Crystal record: BaSrCoVO6 (F-43m)

BaSrCoVO6 was built from Sr2CoNbO6 (Fm-3m) by replacing Nb by V, then replacing 50% of the Sr by Ba in an ordered pattern.

Method
Structure relaxed by PBEsol in the program VASP. Relaxed separately: the machine-learned potential PET-OMat-S and r2SCAN (VASP).

Computing times, on virtual CPUs of a shared Intel Xeon server
Method | k-points | One run
PBEsol (VASP) | 7×7×7 | 73 s on 1 CPU
r2SCAN (VASP) | 7×7×7 | 3.4 min on 2 CPUs
HSE06 (VASP) | 6×6×6 | 8.3 min on 16 CPUs
RPA@r2SCAN (VASP) | n/a | 96 min on 16 CPUs
PET-OMat-S | n/a | under 1 s on 1 CPU
One run is the wall time to compute the 10-atom cell from scratch, at fixed geometry with those k-points, plus any analysis of its bands, orbitals and charges, which differs between methods. HSE06 (VASP) takes its exact exchange from every second k-point along each axis. The RPA's time for a cell covers about twenty starts of its program, on the primitive cell and several k-meshes, which count as one run.

A machine-learned potential finds that this structure, once disturbed, distorts and gains at least 22 meV per atom. The properties listed below are for a state with no moment on Co.

Structure
The crystal is cubic (F-43m). Its primitive cell in extended XYZ format, in Å:
10
Lattice="0 3.8181 3.8181 3.8181 0 3.8181 3.8181 3.8181 0" pbc="T T T"
O 1.923 3.818 3.818
O 5.714 3.818 3.818
O 3.818 1.923 3.818
O 3.818 5.714 3.818
O 3.818 3.818 1.923
O 3.818 3.818 5.714
Co 0 0 0
Ba 1.909 1.909 1.909
Sr 5.727 5.727 5.727
V 3.818 3.818 3.818

Stability
At 0 K, PBEsol finds no imaginary vibration at the zone centre. The RPA's numerical error is about 5 meV per atom in a crystal with a clear gap and 15 in one without (40 in a magnetic metal), or at times three times that, so it doesn't resolve smaller differences. Its formation energies count from magnetic elements whose own energies can be 0.1 to 0.2 eV per atom off. In RPA@r2SCAN (VASP), at the PBEsol geometry and so with some strain energy, this crystal's formation energy from the elements is −2.444 eV/atom.

Properties
Band gap (eV): PBEsol gives 0.11, r2SCAN gives 0.80
Formation energy (eV/atom): PBEsol gives −2.391, r2SCAN gives −2.563
Volume per atom (Å³): PBEsol gives 11.13, PET-OMat-S gives 11.91, r2SCAN gives 11.38
Bulk modulus (GPa): PBEsol gives 186, PET-OMat-S gives 98, r2SCAN gives 185
Shear modulus (GPa): PBEsol gives 105, PET-OMat-S gives 87, r2SCAN gives 112

The PBEsol gap is so narrow that the bands may be crossed or inverted. PBEsol+DMFT in the program w2dynamics has no result, as its Monte Carlo chains stayed in different states.